Relaxed structures: RhNiAl2

In RhNiAl2, every Ni atom was replaced by Co or Pt. Each began in the structure of RhNiAl2, and the atoms and the lattice relaxed within its symmetry.

RhNiAl2 (Fm-3m), relaxed in LDA (GPAW):
{"group": "Fm-3m", "cell": {"a": 5.818}, "sites": [["Al", "8c", 0.25, 0.25, 0.25], ["Ni", "4a", 0, 0, 0], ["Rh", "4b", 0, 0, 0.5]]}

RhNiAl2 (Fm-3m), relaxed in rSCAN (VASP):
{"group": "Fm-3m", "cell": {"a": 5.862}, "sites": [["Al", "8c", 0.25, 0.25, 0.25], ["Ni", "4a", 0, 0, 0], ["Rh", "4b", 0, 0, 0.5]]}

RhNiAl2 (Fm-3m), relaxed in SCAN+rVV10 (VASP):
{"group": "Fm-3m", "cell": {"a": 5.82}, "sites": [["Al", "8c", 0.25, 0.25, 0.25], ["Ni", "4a", 0, 0, 0], ["Rh", "4b", 0, 0, 0.5]]}

RhNiAl2 (Fm-3m), relaxed in HSE06 (VASP):
{"group": "Fm-3m", "cell": {"a": 5.857}, "sites": [["Al", "8c", 0.25, 0.25, 0.25], ["Ni", "4a", 0, 0, 0], ["Rh", "4b", 0, 0, 0.5]]}

RhCoAl2 (Fm-3m), relaxed in r2SCAN (VASP):
{"group": "Fm-3m", "cell": {"a": 5.817}, "sites": [["Al", "8c", 0.25, 0.25, 0.25], ["Co", "4a", 0, 0, 0], ["Rh", "4b", 0, 0, 0.5]]}

RhCoAl2 (Fm-3m), relaxed in LDA (GPAW):
{"group": "Fm-3m", "cell": {"a": 5.773}, "sites": [["Al", "8c", 0.25, 0.25, 0.25], ["Co", "4a", 0, 0, 0], ["Rh", "4b", 0, 0, 0.5]]}

RhCoAl2 (Fm-3m), relaxed in rSCAN (VASP):
{"group": "Fm-3m", "cell": {"a": 5.813}, "sites": [["Al", "8c", 0.25, 0.25, 0.25], ["Co", "4a", 0, 0, 0], ["Rh", "4b", 0, 0, 0.5]]}

RhCoAl2 (Fm-3m), relaxed in SCAN+rVV10 (VASP):
{"group": "Fm-3m", "cell": {"a": 5.778}, "sites": [["Al", "8c", 0.25, 0.25, 0.25], ["Co", "4a", 0, 0, 0], ["Rh", "4b", 0, 0, 0.5]]}

RhCoAl2 (Fm-3m), relaxed in HSE06 (VASP):
{"group": "Fm-3m", "cell": {"a": 5.799}, "sites": [["Al", "8c", 0.25, 0.25, 0.25], ["Co", "4a", 0, 0, 0], ["Rh", "4b", 0, 0, 0.5]]}

RhPtAl2 (Fm-3m), unstable to distortion according to a learned potential, relaxed in PBEsol (VASP):
{"group": "Fm-3m", "cell": {"a": 6.033}, "sites": [["Al", "8c", 0.25, 0.25, 0.25], ["Pt", "4a", 0, 0, 0], ["Rh", "4b", 0, 0, 0.5]]}

RhPtAl2 (Fm-3m), unstable to distortion according to a learned potential, relaxed in LDA (GPAW):
{"group": "Fm-3m", "cell": {"a": 6.0}, "sites": [["Al", "8c", 0.25, 0.25, 0.25], ["Pt", "4a", 0, 0, 0], ["Rh", "4b", 0, 0, 0.5]]}

RhPtAl2 (Fm-3m), unstable to distortion according to a learned potential, relaxed in rSCAN (VASP):
{"group": "Fm-3m", "cell": {"a": 6.044}, "sites": [["Al", "8c", 0.25, 0.25, 0.25], ["Pt", "4a", 0, 0, 0], ["Rh", "4b", 0, 0, 0.5]]}

RhPtAl2 (Fm-3m), unstable to distortion according to a learned potential, relaxed in SCAN+rVV10 (VASP):
{"group": "Fm-3m", "cell": {"a": 5.982}, "sites": [["Al", "8c", 0.25, 0.25, 0.25], ["Pt", "4a", 0, 0, 0], ["Rh", "4b", 0, 0, 0.5]]}

RhPtAl2 (Fm-3m), unstable to distortion according to a learned potential, relaxed in HSE06 (VASP):
{"group": "Fm-3m", "cell": {"a": 6.037}, "sites": [["Al", "8c", 0.25, 0.25, 0.25], ["Pt", "4a", 0, 0, 0], ["Rh", "4b", 0, 0, 0.5]]}

RhPtAl2 (Fm-3m), held on the lattice of RhNiAl2, relaxed in r2SCAN (VASP):
{"group": "Fm-3m", "cell": {"a": 5.864}, "sites": [["Al", "8c", 0.25, 0.25, 0.25], ["Pt", "4a", 0, 0, 0], ["Rh", "4b", 0, 0, 0.5]]}

RhPtAl2 (Fm-3m), held on the lattice of RhNiAl2, relaxed in PBEsol (VASP):
{"group": "Fm-3m", "cell": {"a": 5.859}, "sites": [["Al", "8c", 0.25, 0.25, 0.25], ["Pt", "4a", 0, 0, 0], ["Rh", "4b", 0, 0, 0.5]]}

RhPtAl2 (Fm-3m), held on the lattice of RhNiAl2, relaxed in LDA (GPAW):
{"group": "Fm-3m", "cell": {"a": 5.818}, "sites": [["Al", "8c", 0.25, 0.25, 0.25], ["Pt", "4a", 0, 0, 0], ["Rh", "4b", 0, 0, 0.5]]}

RhPtAl2 (Fm-3m), held on the lattice of RhNiAl2, relaxed in rSCAN (VASP):
{"group": "Fm-3m", "cell": {"a": 5.862}, "sites": [["Al", "8c", 0.25, 0.25, 0.25], ["Pt", "4a", 0, 0, 0], ["Rh", "4b", 0, 0, 0.5]]}

RhPtAl2 (Fm-3m), held on the lattice of RhNiAl2, relaxed in SCAN+rVV10 (VASP):
{"group": "Fm-3m", "cell": {"a": 5.82}, "sites": [["Al", "8c", 0.25, 0.25, 0.25], ["Pt", "4a", 0, 0, 0], ["Rh", "4b", 0, 0, 0.5]]}

RhPtAl2 (Fm-3m), held on the lattice of RhNiAl2, relaxed in HSE06 (VASP):
{"group": "Fm-3m", "cell": {"a": 5.859}, "sites": [["Al", "8c", 0.25, 0.25, 0.25], ["Pt", "4a", 0, 0, 0], ["Rh", "4b", 0, 0, 0.5]]}
